Relaxed structures: Cu2CdGeSe4

In Cu2CdGeSe4, one Cd atom in 5 was replaced by Ag or Hg. All runs used one cell of 40 atoms, in which the atoms and the lattice relaxed.

Ag substituting for Cd in Cu2CdGeSe4 (I-42m), 1 in 5, relaxed in r2SCAN:
{"group": "I-4", "cell": {"a": 12.9, "c": 11.039}, "sites": [["Ag", "2a", 0, 0, 0], ["Cd", "8g", 0.1008, 0.2995, 0.5005], ["Cu", "2c", 0, 0.5, 0.25], ["Cu", "2d", 0, 0.5, 0.75], ["Cu", "8g", 0.0983, 0.7998, 0.2479], ["Cu", "8g", 0.1014, 0.8014, 0.7512], ["Ge", "2b", 0, 0, 0.5], ["Ge", "8g", 0.0992, 0.299, 0.0024], ["Se", "8g", 0.0385, 0.6542, 0.8647], ["Se", "8g", 0.0461, 0.138, 0.6362], ["Se", "8g", 0.0534, 0.16, 0.1332], ["Se", "8g", 0.0604, 0.6468, 0.3648], ["Se", "8g", 0.2376, 0.2541, 0.865]]}

Ag substituting for Cd in Cu2CdGeSe4 (I-42m), 1 in 5, relaxed in PBEsol:
{"group": "I-4", "cell": {"a": 12.788, "c": 10.995}, "sites": [["Ag", "2a", 0, 0, 0], ["Cd", "8g", 0.1005, 0.2997, 0.5005], ["Cu", "2c", 0, 0.5, 0.25], ["Cu", "2d", 0, 0.5, 0.75], ["Cu", "8g", 0.0983, 0.8, 0.2481], ["Cu", "8g", 0.1015, 0.8015, 0.7509], ["Ge", "2b", 0, 0, 0.5], ["Ge", "8g", 0.0992, 0.2987, 0.0023], ["Se", "8g", 0.0398, 0.6539, 0.8629], ["Se", "8g", 0.0465, 0.1394, 0.6379], ["Se", "8g", 0.0526, 0.1575, 0.134], ["Se", "8g", 0.0594, 0.6472, 0.3629], ["Se", "8g", 0.2391, 0.2534, 0.8633]]}

Hg substituting for Cd in Cu2CdGeSe4 (I-42m), 1 in 5, relaxed in r2SCAN:
{"group": "I-4", "cell": {"a": 12.916, "c": 11.082}, "sites": [["Cd", "8g", 0.1003, 0.2998, 0.5004], ["Cu", "2c", 0, 0.5, 0.25], ["Cu", "2d", 0, 0.5, 0.75], ["Cu", "8g", 0.0996, 0.7996, 0.2505], ["Cu", "8g", 0.1005, 0.7998, 0.7495], ["Ge", "2b", 0, 0, 0.5], ["Ge", "8g", 0.0998, 0.3001, 0], ["Hg", "2a", 0, 0, 0], ["Se", "8g", 0.0384, 0.654, 0.8646], ["Se", "8g", 0.046, 0.1382, 0.6354], ["Se", "8g", 0.0543, 0.1626, 0.1367], ["Se", "8g", 0.0612, 0.646, 0.3652], ["Se", "8g", 0.238, 0.2535, 0.865]]}

Hg substituting for Cd in Cu2CdGeSe4 (I-42m), 1 in 5, relaxed in PBEsol:
{"group": "I-4", "cell": {"a": 12.831, "c": 11.013}, "sites": [["Cd", "8g", 0.1003, 0.2998, 0.5004], ["Cu", "2c", 0, 0.5, 0.25], ["Cu", "2d", 0, 0.5, 0.75], ["Cu", "8g", 0.0998, 0.7997, 0.2503], ["Cu", "8g", 0.1003, 0.7998, 0.7496], ["Ge", "2b", 0, 0, 0.5], ["Ge", "8g", 0.0998, 0.3001, 0.0001], ["Hg", "2a", 0, 0, 0], ["Se", "8g", 0.0398, 0.6535, 0.8628], ["Se", "8g", 0.0465, 0.1396, 0.6373], ["Se", "8g", 0.0538, 0.1611, 0.1384], ["Se", "8g", 0.0598, 0.6465, 0.3632], ["Se", "8g", 0.2395, 0.2532, 0.8631]]}
